Trigonal Lu2ScBiO6 from first principles

Lu2ScBiO6 was derived from LuBiO3 (R3c) by replacing 50% of the Bi by Sb in an ordered pattern, then replacing Sb by Sc.

How was it computed?
Structure relaxed by r2SCAN in our DFT code. Also run on that structure: the hybrid HSE06 (VASP). Relaxed separately: PBEsol (our DFT code).

Computing times, on virtual CPUs of a shared AMD EPYC server
Method | k-points | One run
r2SCAN (our DFT code) | 5×5×5 | 35 s on 1 CPU
PBEsol (our DFT code) | 5×5×5 | 27 s on 1 CPU
r2SCAN+rVV10 (our DFT code) | 5×5×5 | 29 s on 1 CPU
DSH (our DFT code) | 3×3×3 | 65 s on 1 CPU
HSE06 (VASP) | 3×3×3 | not given
One run is the wall time to compute the 10-atom cell from scratch, at fixed geometry with those k-points, plus any analysis of its bands, orbitals and charges, which differs between methods. One run of DSH (our DFT code) leaves out the run for its permittivity. Semilocal runs correct the energies, forces and stresses of HSE06 (VASP) for a coarse k-mesh, and a single run's time leaves them out.

Spin-orbit coupling is left out of the properties listed below, though the crystal holds Bi. The HSE06 k-mesh is coarse, which can put its gap about 0.05 eV off.

What does the calculation predict?
Band gap (eV): r2SCAN gives 3.45, HSE06 gives 4.16, PBEsol gives 3.08
Formation energy (eV/atom): r2SCAN gives −3.149, PBEsol gives −2.967
Volume per atom (Å³): r2SCAN gives 13.77, PBEsol gives 13.60
Mean static permittivity: r2SCAN gives 26.8, PBEsol gives 25.9
Bulk modulus (GPa): PBEsol gives 151
Harmonic-mean electron mass (m_e): r2SCAN gives 2.014, HSE06 gives 1.648, PBEsol gives 2.179

In r2SCAN the valence edge is mainly O p; the conduction edge is mainly Bi p and O p.

What is known of its stability?
At 0 K, r2SCAN finds no imaginary vibration at the zone centre.

Where are the atoms?
{"space_group": "R3 (No. 146, hexagonal axes)", "abc_angstrom": [5.658, 5.658, 14.897], "angles": [90, 90, 120], "sites": [["O", "9b", 0.0282, 0.3509, 0.2689], ["O", "9b", 0.2657, 0.2928, 0.1074], ["Lu", "3a", 0, 0, 0.9968], ["Lu", "3a", 0, 0, 0.5032], ["Sc", "3a", 0, 0, 0.2088], ["Bi", "3a", 0, 0, 0.7206]]}

Lu has 6 O at 2.16 to 2.29 Å; Sc has 6 O at 2.11 to 2.19 Å; Bi has 6 O at 2.31 to 2.49 Å.